Relaxed structures: SnSi2CGe2

The amount of Ga in SnSi2CGe2 was varied, by putting it in place of one Si atom (next to 4 Ge) in cells of 24 and 12 atoms. In each cell the atoms and the lattice relaxed.

SnSi2CGe2 (P3m1), relaxed in LAK (VASP):
{"group": "P3m1", "cell": {"a": 3.849, "c": 9.464}, "sites": [["C", "1b", "1/3", "2/3", 0.5596], ["Ge", "1a", 0, 0, 0.2657], ["Ge", "1c", "2/3", "1/3", 0.9203], ["Si", "1a", 0, 0, 0.0101], ["Si", "1b", "1/3", "2/3", 0.3589], ["Sn", "1c", "2/3", "1/3", 0.6353]]}

Ga substituting for Si (next to 4 Ge) in SnSi2CGe2 (P3m1), 12.5% Ga, relaxed in r2SCAN (VASP):
{"group": "P3m1", "cell": {"a": 7.582, "c": 9.42}, "sites": [["C", "1c", "2/3", "1/3", 0.5564], ["C", "3d", 0.1676, 0.3352, 0.5618], ["Ga", "1a", 0, 0, 0.0139], ["Ge", "1a", 0, 0, 0.2672], ["Ge", "1b", "1/3", "2/3", 0.92], ["Ge", "3d", 0.0009, 0.5004, 0.2628], ["Ge", "3d", 0.3341, 0.1671, 0.9163], ["Si", "1c", "2/3", "1/3", 0.3572], ["Si", "3d", 0.1663, 0.3327, 0.362], ["Si", "3d", 0.5011, 0.0022, 0.0093], ["Sn", "1b", "1/3", "2/3", 0.6391], ["Sn", "3d", 0.3356, 0.1678, 0.6365]]}

Ga substituting for Si (next to 4 Ge) in SnSi2CGe2 (P3m1), 12.5% Ga, relaxed in PBEsol (GPAW):
{"group": "P3m1", "cell": {"a": 7.572, "c": 9.444}, "sites": [["C", "1c", "2/3", "1/3", 0.5576], ["C", "3d", 0.1678, 0.3356, 0.5634], ["Ga", "1a", 0, 0, 0.0149], ["Ge", "1a", 0, 0, 0.2685], ["Ge", "1b", "1/3", "2/3", 0.9186], ["Ge", "3d", 0.001, 0.5005, 0.2627], ["Ge", "3d", 0.3339, 0.1669, 0.9138], ["Si", "1c", "2/3", "1/3", 0.3581], ["Si", "3d", 0.1665, 0.3331, 0.3635], ["Si", "3d", 0.5012, 0.0025, 0.0091], ["Sn", "1b", "1/3", "2/3", 0.6391], ["Sn", "3d", 0.3356, 0.1678, 0.6353]]}

Ga substituting for Si (next to 4 Ge) in SnSi2CGe2 (P3m1), 25% Ga, relaxed in r2SCAN (VASP):
12
Lattice="3.7751 0 0 -1.8876 3.2694 0 0 0 19.0804" pbc="T T T"
Ga 0 0 0.188
Ge 0 0 2.61
Si 0 2.18 3.532
C 0 2.18 5.423
Sn 1.888 1.09 6.127
Ge 1.888 1.09 8.774
Si 0 0 9.635
Ge 0 0 12.017
Si 0 2.18 12.917
C 0 2.18 14.796
Sn 1.888 1.09 15.53
Ge 1.888 1.09 18.164

Ga substituting for Si (next to 4 Ge) in SnSi2CGe2 (P3m1), 25% Ga, relaxed in PBEsol (GPAW):
12
Lattice="3.7687 0 0 -1.8843 3.2638 0 0 0 19.1383" pbc="T T T"
Ga 0 0 0.194
Ge 0 0 2.626
Si 0 2.176 3.561
C 0 2.176 5.457
Sn 1.884 1.088 6.143
Ge 1.884 1.088 8.782
Si 0 0 9.662
Ge 0 0 12.05
Si 0 2.176 12.964
C 0 2.176 14.85
Sn 1.884 1.088 15.564
Ge 1.884 1.088 18.193

Ga substituting for Si (next to 4 Ge) in SnSi2CGe2 (P3m1), 25% Ga, relaxed in LAK (VASP):
12
Lattice="3.8313 0 0 -1.9157 3.318 0 0 0 19.3604" pbc="T T T"
Ga 0 0 0.203
Ge 0 0 2.676
Si 0 2.212 3.601
C 0 2.212 5.501
Sn 1.916 1.106 6.215
Ge 1.916 1.106 8.916
Si 0 0 9.779
Ge 0 0 12.195
Si 0 2.212 13.1
C 0 2.212 14.99
Sn 1.916 1.106 15.73
Ge 1.916 1.106 18.416
